Relaxed structures: Cr3Ru

In Cr3Ru, every Ru atom was replaced by Mn, Fe, Co or Cu. Each began in the structure of Cr3Ru, and the atoms and the lattice relaxed within its symmetry.

Cr3Mn (Cmcm), held on the lattice of Cr3Ru, relaxed in PBEsol (VASP):
{"group": "Cmcm", "cell": {"a": 5.857, "b": 8.147, "c": 3.988}, "sites": [["Cr", "4c", 0, 0.1277, 0.75], ["Cr", "8g", 0.2487, 0.1248, 0.25], ["Mn", "4c", 0, 0.3789, 0.25]]}
